Bi2ScS4Cl (C2/m)

Bi2ScS4Cl was derived from Bi2InS4Cl (C2/m) by replacing In by Sc.

How was it computed?
We optimised the atoms and lattice with plane-wave r2SCAN in VASP, keeping the symmetry. We then ran the hybrid HSE06 (VASP) on the result. For comparison we relaxed it with PBEsol (GPAW).

Computing times, on virtual CPUs of a shared Intel Xeon server
Method | k-points | One run
r2SCAN (VASP) | 6×6×3 | not given
PBEsol (GPAW) | 6×6×3 | 4.6 min on 2 CPUs
LAK (VASP) | 6×6×3 | not given
HSE06 (VASP) | 4×4×2 | not given
DSH (VASP) | 4×4×2 | not given
One run is the wall time to compute the 8-atom cell from scratch, at fixed geometry with those k-points, plus any analysis of its bands, orbitals and charges, which differs between methods. One run of DSH (VASP) leaves out the run for its permittivity.

Spin-orbit coupling is left out of the properties listed below, though the crystal holds Bi. The formation energy's elemental references include the S8 molecule. A review of the runs doubts the harmonic-mean electron mass from LAK (VASP), as the result may have an error that comes from the set-up or the analysis.

Where are the atoms?
{"space_group": "C2/m (No. 12)", "abc_angstrom": [12.484, 3.859, 8.861], "angles": [90, 117.01, 90], "sites": [["S", "4i", 0.1631, 0, 0.3112], ["S", "4i", 0.3816, 0, 0.0563], ["Cl", "2d", 0, 0.5, 0.5], ["Sc", "2a", 0, 0, 0], ["Bi", "4i", 0.208, 0, 0.7341]]}

What is known of its stability?
At 0 K, PBEsol finds no imaginary vibration at the zone centre.

What does the calculation predict?
Band gap (eV): r2SCAN gives 2.13, HSE06 gives 2.56, PBEsol gives 1.59
Formation energy (eV/atom): r2SCAN gives −1.115, PBEsol gives −1.019
Volume per atom (Å³): r2SCAN gives 23.77, PBEsol gives 22.21
Bulk modulus (GPa): r2SCAN gives 32, PBEsol gives 53
Harmonic-mean electron mass (m_e): r2SCAN gives 0.294, PBEsol gives 0.247
Harmonic-mean hole mass (m_e): r2SCAN gives 0.66, PBEsol gives 0.62

In r2SCAN the gap is indirect; the valence edge is mainly S p; the conduction edge is mainly Bi p. LAK in the program VASP disagrees on the harmonic-mean electron mass, giving 0.473 m_e.